Relaxed structures: HfPt2Ni

The amount of Au in HfPt2Ni was varied, by putting it in place of one Ni atom in cells of 32 and 16 atoms. In each cell the atoms and the lattice relaxed.

HfPt2Ni (P4/mmm), relaxed in vdW-DF-cx (VASP):
{"group": "P4/mmm", "cell": {"a": 3.919, "c": 3.87}, "sites": [["Hf", "1a", 0, 0, 0], ["Ni", "1c", 0.5, 0.5, 0], ["Pt", "2e", 0, 0.5, 0.5]]}

HfPt2Ni (P4/mmm), relaxed in HSEsol (our DFT code):
{"group": "P4/mmm", "cell": {"a": 3.898, "c": 3.851}, "sites": [["Hf", "1a", 0, 0, 0], ["Ni", "1c", 0.5, 0.5, 0], ["Pt", "2e", 0, 0.5, 0.5]]}

Au substituting for Ni in HfPt2Ni (P4/mmm), 12.5% Au, relaxed in r2SCAN (our DFT code):
{"group": "I4/mmm", "cell": {"a": 7.911, "c": 15.604}, "sites": [["Au", "2b", 0, 0, 0.5], ["Hf", "8f", 0.25, 0.25, 0.25], ["Hf", "8h", 0.2434, 0.2434, 0], ["Ni", "2a", 0, 0, 0], ["Ni", "4c", 0, 0.5, 0], ["Ni", "4d", 0, 0.5, 0.25], ["Ni", "4e", 0, 0, 0.2507], ["Pt", "16n", 0, 0.2494, 0.1255], ["Pt", "16n", 0, 0.254, 0.3733]]}

Au substituting for Ni in HfPt2Ni (P4/mmm), 12.5% Au, relaxed in PBEsol (our DFT code):
{"group": "I4/mmm", "cell": {"a": 7.862, "c": 15.554}, "sites": [["Au", "2a", 0, 0, 0], ["Hf", "8f", 0.25, 0.25, 0.25], ["Hf", "8h", 0.2435, 0.2435, 0.5], ["Ni", "2b", 0, 0, 0.5], ["Ni", "4c", 0, 0.5, 0], ["Ni", "4d", 0, 0.5, 0.25], ["Ni", "4e", 0, 0, 0.2493], ["Pt", "16n", 0, 0.2494, 0.3744], ["Pt", "16n", 0, 0.2538, 0.1265]]}

Au substituting for Ni in HfPt2Ni (P4/mmm), 12.5% Au, relaxed in r2SCAN+rVV10 (our DFT code):
{"group": "I4/mmm", "cell": {"a": 7.882, "c": 15.545}, "sites": [["Au", "2b", 0, 0, 0.5], ["Hf", "8f", 0.25, 0.25, 0.25], ["Hf", "8h", 0.2435, 0.2435, 0], ["Ni", "2a", 0, 0, 0], ["Ni", "4c", 0, 0.5, 0], ["Ni", "4d", 0, 0.5, 0.25], ["Ni", "4e", 0, 0, 0.2507], ["Pt", "16n", 0, 0.2494, 0.1256], ["Pt", "16n", 0, 0.2539, 0.3734]]}

Au substituting for Ni in HfPt2Ni (P4/mmm), 12.5% Au, relaxed in HSE06 (our DFT code):
{"group": "I4/mmm", "cell": {"a": 7.901, "c": 15.604}, "sites": [["Au", "2a", 0, 0, 0], ["Hf", "8f", 0.25, 0.25, 0.25], ["Hf", "8h", 0.2429, 0.2429, 0.5], ["Ni", "2b", 0, 0, 0.5], ["Ni", "4c", 0, 0.5, 0], ["Ni", "4d", 0, 0.5, 0.25], ["Ni", "4e", 0, 0, 0.2493], ["Pt", "16n", 0, 0.2496, 0.3744], ["Pt", "16n", 0, 0.2537, 0.1265]]}

Au substituting for Ni in HfPt2Ni (P4/mmm), 12.5% Au, relaxed in HSEsol (our DFT code):
{"group": "I4/mmm", "cell": {"a": 7.835, "c": 15.479}, "sites": [["Au", "2b", 0, 0, 0.5], ["Hf", "8f", 0.25, 0.25, 0.25], ["Hf", "8h", 0.2429, 0.2429, 0], ["Ni", "2a", 0, 0, 0], ["Ni", "4c", 0, 0.5, 0], ["Ni", "4d", 0, 0.5, 0.25], ["Ni", "4e", 0, 0, 0.2507], ["Pt", "16n", 0, 0.2496, 0.1257], ["Pt", "16n", 0, 0.2537, 0.3736]]}

Au substituting for Ni in HfPt2Ni (P4/mmm), 25% Au, relaxed in r2SCAN (our DFT code):
{"group": "I4/mmm", "cell": {"a": 7.953, "c": 7.837}, "sites": [["Au", "2a", 0, 0, 0], ["Hf", "8h", 0.2432, 0.2432, 0.5], ["Ni", "2b", 0, 0, 0.5], ["Ni", "4c", 0, 0.5, 0], ["Pt", "16n", 0, 0.2534, 0.2529]]}

Au substituting for Ni in HfPt2Ni (P4/mmm), 25% Au, relaxed in PBEsol (our DFT code):
{"group": "I4/mmm", "cell": {"a": 7.903, "c": 7.81}, "sites": [["Au", "2a", 0, 0, 0], ["Hf", "8h", 0.2433, 0.2433, 0.5], ["Ni", "2b", 0, 0, 0.5], ["Ni", "4c", 0, 0.5, 0], ["Pt", "16n", 0, 0.2533, 0.2525]]}

Au substituting for Ni in HfPt2Ni (P4/mmm), 25% Au, relaxed in vdW-DF-cx (VASP):
{"group": "I4/mmm", "cell": {"a": 7.918, "c": 7.811}, "sites": [["Au", "2a", 0, 0, 0], ["Hf", "8h", 0.2434, 0.2434, 0.5], ["Ni", "2b", 0, 0, 0.5], ["Ni", "4c", 0, 0.5, 0], ["Pt", "16n", 0, 0.2533, 0.2526]]}

Au substituting for Ni in HfPt2Ni (P4/mmm), 25% Au, relaxed in r2SCAN+rVV10 (our DFT code):
{"group": "I4/mmm", "cell": {"a": 7.923, "c": 7.807}, "sites": [["Au", "2a", 0, 0, 0], ["Hf", "8h", 0.2434, 0.2434, 0.5], ["Ni", "2b", 0, 0, 0.5], ["Ni", "4c", 0, 0.5, 0], ["Pt", "16n", 0, 0.2534, 0.2528]]}

Au substituting for Ni in HfPt2Ni (P4/mmm), 25% Au, relaxed in HSE06 (our DFT code):
{"group": "I4/mmm", "cell": {"a": 7.941, "c": 7.843}, "sites": [["Au", "2a", 0, 0, 0], ["Hf", "8h", 0.2423, 0.2423, 0.5], ["Ni", "2b", 0, 0, 0.5], ["Ni", "4c", 0, 0.5, 0], ["Pt", "16n", 0, 0.2533, 0.2522]]}

Au substituting for Ni in HfPt2Ni (P4/mmm), 25% Au, relaxed in HSEsol (our DFT code):
{"group": "I4/mmm", "cell": {"a": 7.876, "c": 7.779}, "sites": [["Au", "2a", 0, 0, 0], ["Hf", "8h", 0.2424, 0.2424, 0.5], ["Ni", "2b", 0, 0, 0.5], ["Ni", "4c", 0, 0.5, 0], ["Pt", "16n", 0, 0.2533, 0.2521]]}
